Relaxed structures: RuCoSi4

In RuCoSi4, every Ru atom was replaced by Mo or Ir. Each began in the structure of RuCoSi4, and the atoms and the lattice relaxed within its symmetry.

RuCoSi4 (R-3m), unstable to distortion according to a learned potential, relaxed in PBEsol (VASP):
{"group": "R-3m", "cell": {"a": 3.73, "c": 20.333}, "sites": [["Co", "3b", 0, 0, 0.5], ["Ru", "3a", 0, 0, 0], ["Si", "6c", 0, 0, 0.125], ["Si", "6c", 0, 0, 0.3892]]}
